ZrTiAl6 (P4/mmm)

ZrTiAl6 was built from ScTiAl6 (P4/mmm) by replacing Sc by Zr.

Our DFT code relaxed the cell in r2SCAN, with our DFT code's soft PAW datasets, plane waves to 500 eV, Gaussian smearing of 0.1 eV. A copy was also relaxed with PBEsol (our DFT code) and the machine-learned potential MACE-MPA-0.

Computing times, on virtual CPUs of a shared AMD EPYC server
Method | k-points | One run
r2SCAN (our DFT code) | 9×9×4 | 31 s on 1 CPU
PBEsol (our DFT code) | 9×9×4 | 18 s on 1 CPU
SCAN (GPAW) | 9×9×4 | not given
HSE06 (our DFT code) | 7×7×3 | 38 s on 2 CPUs
MACE-MPA-0 | n/a | under 1 s on 1 CPU
One run is the wall time to compute the 8-atom cell from scratch, at fixed geometry with those k-points, plus any analysis of its bands, orbitals and charges, which differs between methods.

The resistivity is only the part that phonons cause in a perfect, ordered crystal, by the Boltzmann equation with harmonic phonons and no thermal expansion. In tests, half of 74 compounds measured 1.1 to 2 times r2SCAN's value, or 1.2 to 2.1 times PBEsol's, in part from their defects. A quarter measured more, carbides often several times as much, and a few about a third less than was computed. The mean over directions is the inverse of the mean conductivity, and is near a polycrystal's value.

The crystal is tetragonal (P4/mmm). Its primitive cell in fractional coordinates:
a, b, c = 4.022, 4.022, 8.046 Å; α, β, γ = 90°, 90°, 90°
Al 0.5 0.5 0
Al 0.5 0.5 0.5
Al 0 0.5 0.2586
Al 0 0.5 0.7414
Al 0.5 0 0.2586
Al 0.5 0 0.7414
Zr 0 0 0
Ti 0 0 0.5

Property | r2SCAN | PBEsol | MACE-MPA-0
Formation energy (eV/atom) | −0.460 | −0.431 | −0.426
Volume per atom (Å³) | 16.27 | 16.14 | 16.35
Resistivity from phonons at 300 K (mean over directions), in μΩ cm | 11.3 | 11.0 | n/a
Bulk modulus (GPa) | n/a | 110 | 111

It has no band gap in r2SCAN. It has none in HSE06 either.

At 0 K, r2SCAN finds no imaginary vibration in a supercell of 144 atoms.